Relaxed structures: AgIn2Se3I

In AgIn2Se3I, a fraction x of the Ag atoms was replaced by Li. Every composition used one cell of 14 atoms with 2 of these sites, and the atoms and the lattice relaxed.

AgIn2Se3I (P1), relaxed in PBEsol (VASP):
14
Lattice="-6.9225 2.0726 0.0195 -0.0011 8.2867 -0.0001 1.2688 4.1433 -7.3469" pbc="T T T"
Se -5.205 8.287 -5.815
Se -5.206 12.43 -5.815
In -2.7 4.144 -5.21
In -2.7 8.287 -5.21
Se -2.089 6.215 -3.695
Se -2.09 10.359 -3.695
In 0.557 2.072 -3.496
In 0.556 6.216 -3.496
Se -5.555 6.217 -2.153
Se -5.556 10.36 -2.153
I -2.799 4.145 -0.344
I -2.8 8.288 -0.344
Ag -0.014 4.142 -0.02
Ag -0.015 8.286 -0.02

LiIn2Se3I (P1), relaxed in PBEsol (VASP):
14
Lattice="-6.8968 2.0588 -0.021 -0.0007 8.2329 -0.0003 1.221 4.1166 -7.2515" pbc="T T T"
Li -5.684 6.175 -7.208
Li -5.684 10.291 -7.208
Se -5.213 8.233 -5.829
Se -5.213 12.35 -5.829
In -2.726 4.116 -5.179
In -2.726 8.233 -5.179
Se -2.123 6.175 -3.659
Se -2.123 10.291 -3.659
In 0.529 2.059 -3.475
In 0.529 6.175 -3.475
Se -5.618 6.176 -2.145
Se -5.619 10.293 -2.145
I -2.703 4.117 -0.367
I -2.703 8.233 -0.367
